Relaxed structures: SnReS2Se2

Biaxial strain was applied to SnReS2Se2 in the (0001) plane. Positive strain is tensile. The atoms and the rest of the lattice relaxed, so that the only stress is the imposed one.

SnReS2Se2 (P3m1), unstable to distortion according to a learned potential, relaxed in rev-vdW-DF2 (CP2K):
{"group": "P3m1", "cell": {"a": 3.523, "c": 12.198}, "sites": [["Re", "1c", "2/3", "1/3", 0.7616], ["S", "1b", "1/3", "2/3", 0.8731], ["S", "1c", "2/3", "1/3", 0.1041], ["Se", "1b", "1/3", "2/3", 0.6326], ["Se", "1c", "2/3", "1/3", 0.3901], ["Sn", "1b", "1/3", "2/3", 0.2385]]}

SnReS2Se2 (P3m1), +0.5% biaxial strain in the (0001) plane, relaxed in PBE+D3(BJ) (VASP):
{"group": "P3m1", "cell": {"a": 3.507, "c": 11.863}, "sites": [["Re", "1c", "2/3", "1/3", 0.759], ["S", "1b", "1/3", "2/3", 0.8729], ["S", "1c", "2/3", "1/3", 0.1059], ["Se", "1b", "1/3", "2/3", 0.6279], ["Se", "1c", "2/3", "1/3", 0.3927], ["Sn", "1b", "1/3", "2/3", 0.2416]]}

SnReS2Se2 (P3m1), +0.5% biaxial strain in the (0001) plane, relaxed in rev-vdW-DF2 (CP2K):
{"group": "P3m1", "cell": {"a": 3.541, "c": 12.149}, "sites": [["Re", "1c", "2/3", "1/3", 0.7616], ["S", "1b", "1/3", "2/3", 0.8732], ["S", "1c", "2/3", "1/3", 0.104], ["Se", "1b", "1/3", "2/3", 0.6325], ["Se", "1c", "2/3", "1/3", 0.3899], ["Sn", "1b", "1/3", "2/3", 0.2388]]}

SnReS2Se2 (P3m1), +1% biaxial strain in the (0001) plane, relaxed in PBE+D3(BJ) (VASP):
{"group": "P3m1", "cell": {"a": 3.525, "c": 11.825}, "sites": [["Re", "1c", "2/3", "1/3", 0.759], ["S", "1b", "1/3", "2/3", 0.8728], ["S", "1c", "2/3", "1/3", 0.1058], ["Se", "1b", "1/3", "2/3", 0.6281], ["Se", "1c", "2/3", "1/3", 0.3927], ["Sn", "1b", "1/3", "2/3", 0.2416]]}

SnReS2Se2 (P3m1), +1% biaxial strain in the (0001) plane, relaxed in rev-vdW-DF2 (CP2K):
{"group": "P3m1", "cell": {"a": 3.558, "c": 12.101}, "sites": [["Re", "1c", "2/3", "1/3", 0.7614], ["S", "1b", "1/3", "2/3", 0.8731], ["S", "1c", "2/3", "1/3", 0.1041], ["Se", "1b", "1/3", "2/3", 0.6323], ["Se", "1c", "2/3", "1/3", 0.39], ["Sn", "1b", "1/3", "2/3", 0.2392]]}

SnReS2Se2 (P3m1), +1.5% biaxial strain in the (0001) plane, relaxed in PBE+D3(BJ) (VASP):
{"group": "P3m1", "cell": {"a": 3.542, "c": 11.793}, "sites": [["Re", "1c", "2/3", "1/3", 0.759], ["S", "1b", "1/3", "2/3", 0.8726], ["S", "1c", "2/3", "1/3", 0.1057], ["Se", "1b", "1/3", "2/3", 0.6282], ["Se", "1c", "2/3", "1/3", 0.3928], ["Sn", "1b", "1/3", "2/3", 0.2416]]}

SnReS2Se2 (P3m1), +1.5% biaxial strain in the (0001) plane, relaxed in rev-vdW-DF2 (CP2K):
{"group": "P3m1", "cell": {"a": 3.576, "c": 12.053}, "sites": [["Re", "1c", "2/3", "1/3", 0.7613], ["S", "1b", "1/3", "2/3", 0.873], ["S", "1c", "2/3", "1/3", 0.1041], ["Se", "1b", "1/3", "2/3", 0.6321], ["Se", "1c", "2/3", "1/3", 0.3901], ["Sn", "1b", "1/3", "2/3", 0.2395]]}

SnReS2Se2 (P3m1), +1.5% biaxial strain in the (0001) plane, other dimensions held, relaxed in PBE+D3(BJ) (VASP):
{"group": "P3m1", "cell": {"a": 3.542, "c": 11.897}, "sites": [["Re", "1c", "2/3", "1/3", 0.7589], ["S", "1b", "1/3", "2/3", 0.8717], ["S", "1c", "2/3", "1/3", 0.1069], ["Se", "1b", "1/3", "2/3", 0.6291], ["Se", "1c", "2/3", "1/3", 0.3917], ["Sn", "1b", "1/3", "2/3", 0.2417]]}

SnReS2Se2 (P3m1), +1.5% biaxial strain in the (0001) plane, other dimensions held, relaxed in rev-vdW-DF2 (CP2K):
{"group": "P3m1", "cell": {"a": 3.576, "c": 12.199}, "sites": [["Re", "1c", "2/3", "1/3", 0.7615], ["S", "1b", "1/3", "2/3", 0.872], ["S", "1c", "2/3", "1/3", 0.1053], ["Se", "1b", "1/3", "2/3", 0.6337], ["Se", "1c", "2/3", "1/3", 0.3884], ["Sn", "1b", "1/3", "2/3", 0.2392]]}
